Computed properties of ZrNb2MoB4 (R-3m)

This crystal was built from ZrNb2MoC4 (R-3m; itself made from ZrNb3C4 by substitution) by replacing C by B.

Method
Structure relaxed by r2SCAN in the program VASP. Relaxed separately: PBEsol (VASP) and the machine-learned potential PET-OMAD-S.

Computing times, on virtual CPUs of a shared Intel Xeon server
Method | k-points | One run
r2SCAN (VASP) | 14×14×14 | not given
PBEsol (VASP) | 14×14×14 | not given
PET-OMAD-S | n/a | under 1 s on 1 CPU
PBEsol+DMFT (w2dynamics) | 12×12×12 | 29 min on 8 CPUs
One run is the wall time to compute the 8-atom cell from scratch, at fixed geometry with those k-points, plus any analysis of its bands, orbitals and charges, which differs between methods. DMFT's k-points and times are for primitive cells, which can have fewer atoms, and one run covers its bands and all the iterations of its loop.

The density of states is a broadened average over interpolated bands, and can be 20% or more from the value at the Fermi level itself.

Properties
Formation energy (eV/atom): r2SCAN gives −0.554, PBEsol gives −0.527, PET-OMAD-S gives −0.475
Volume per atom (Å³): r2SCAN gives 12.44, PBEsol gives 12.16, PET-OMAD-S gives 12.23
Bulk modulus (GPa): PET-OMAD-S gives 197
Density of states at E_F (states/eV per atom): r2SCAN gives 0.27, PBEsol gives 0.27

It has no band gap in r2SCAN, and the states at the Fermi level are mainly Mo d, Nb d and B p. Dynamical mean-field theory (PBEsol+DMFT in w2dynamics; U = 3.2 eV and J = 0.53 eV on Mo d; U = 3 eV and J = 0.48 eV on Nb d) describes the paramagnet at 600 K. Such results depend on U and J. The paramagnet is a Fermi liquid. It has a mass enhancement of 1.0 and no large unscreened d moment.

Stability
At 0 K, PET-OMAD-S finds no imaginary vibration in a supercell of 32 atoms.

Structure
{"space_group": "R-3m (No. 166, hexagonal axes)", "abc_angstrom": [3.274, 3.274, 32.163], "angles": [90, 90, 120], "sites": [["B", "6c", 0, 0, 0.3796], ["B", "6c", 0, 0, 0.1281], ["Zr", "3a", 0, 0, 0], ["Nb", "6c", 0, 0, 0.2464], ["Mo", "3b", 0, 0, 0.5]]}